Relaxed structures: Xe

Hydrostatic pressure was applied to Xe. The atoms and the lattice relaxed at each pressure.

Xe (Im-3m), at 1.5 GPa, relaxed in LDA (VASP):
{"group": "Im-3m", "cell": {"a": 4.45}, "sites": [["Xe", "2a", 0, 0, 0]]}

Xe (Im-3m), at 3 GPa, relaxed in HSE06+D3 (VASP):
{"group": "Im-3m", "cell": {"a": 4.517}, "sites": [["Xe", "2a", 0, 0, 0]]}

Xe (Im-3m), at 3 GPa, relaxed in rVV10 (Quantum ESPRESSO):
{"group": "Im-3m", "cell": {"a": 4.431}, "sites": [["Xe", "2a", 0, 0, 0]]}

Xe (Im-3m), at 3 GPa, relaxed in r2SCAN+D3(BJ) (our DFT code):
{"group": "Im-3m", "cell": {"a": 4.472}, "sites": [["Xe", "2a", 0, 0, 0]]}

Xe (Im-3m), at 3 GPa, relaxed in LDA (VASP):
{"group": "Im-3m", "cell": {"a": 4.329}, "sites": [["Xe", "2a", 0, 0, 0]]}

Xe (Im-3m), at 4.5 GPa, relaxed in HSE06+D3 (VASP):
{"group": "Im-3m", "cell": {"a": 4.398}, "sites": [["Xe", "2a", 0, 0, 0]]}

Xe (Im-3m), at 4.5 GPa, relaxed in rVV10 (Quantum ESPRESSO):
{"group": "Im-3m", "cell": {"a": 4.344}, "sites": [["Xe", "2a", 0, 0, 0]]}

Xe (Im-3m), at 4.5 GPa, relaxed in r2SCAN+D3(BJ) (our DFT code):
{"group": "Im-3m", "cell": {"a": 4.37}, "sites": [["Xe", "2a", 0, 0, 0]]}

Xe (Im-3m), at 4.5 GPa, relaxed in LDA (VASP):
{"group": "Im-3m", "cell": {"a": 4.246}, "sites": [["Xe", "2a", 0, 0, 0]]}
